Trigonal Sn3Si7C2 from first principles

The starting structure is that of Si (Fd-3m), with 1/6 of the Si replaced by C and 1/4 of the Si replaced by Sn in one ordered arrangement.

Method
The geometry is from PBEsol (VASP, 520 eV cutoff) under symmetry constraints. Values from the machine-learned potential PET-OMAD-S follow a separate relaxation.

Computing times, on virtual CPUs of a shared server
Method | k-points | One run
PBEsol (VASP) | 9×9×2 | 2.9 min on 2 CPUs
r2SCAN (VASP) | 9×9×2 | 5.3 min on 6 CPUs
PET-OMAD-S | n/a | under 1 s on 1 CPU
One run is the wall time to compute the 12-atom cell from scratch, at fixed geometry with those k-points, plus any analysis of its bands, orbitals and charges, which differs between methods.

A machine-learned potential finds that this structure, once disturbed, distorts and gains at least 409 meV per atom. The density of states is a broadened average over interpolated bands, and can be 20% or more from the value at the Fermi level itself. The formation energy's elemental references include diamond-cubic C.

Properties
Formation energy (eV/atom): PBEsol gives 0.793, PET-OMAD-S gives 0.775
Volume per atom (Å³): PBEsol gives 20.94, PET-OMAD-S gives 20.83
Density of states within 0.4 eV of E_F (states/eV per atom): PBEsol gives 0.22

It has no band gap in PBEsol, and the states at the Fermi level are mainly C p, Si p and Sn p.

Stability
At 0 K, PET-OMAD-S finds it unstable, with imaginary vibration at the zone centre (down to 264i cm⁻¹). In PBEsol it is unstable against its elements.

Structure
The crystal is trigonal (P3m1). Its primitive cell in extended XYZ format, in Å:
12
Lattice="3.9148 0 0 -1.9574 3.3903 0 0 0 18.9323" pbc="T T T"
C 0 0 11.397
C 1.957 1.13 11.091
Si 0 0 2.465
Si 1.957 1.13 1.713
Si 0 0 4.799
Si 1.957 1.13 9.229
Si 0 2.26 8.499
Si 0 2.26 14.668
Si 0 2.26 16.965
Sn 0 2.26 5.919
Sn 0 0 13.527
Sn 1.957 1.13 18.056